Relaxed structures: NiTe2

In NiTe2, a fraction x of the Ni atoms was replaced by Pt. Every composition used one cell of 6 atoms with 2 of these sites, and the atoms and the lattice relaxed.

NiTe2 (C2/m), relaxed in PBE+D3(BJ) (VASP):
{"group": "C2/m", "cell": {"a": 6.657, "b": 3.842, "c": 5.103, "beta": 90.05}, "sites": [["Ni", "2a", 0, 0, 0], ["Te", "4i", 0.167, 0.5, 0.2564]]}
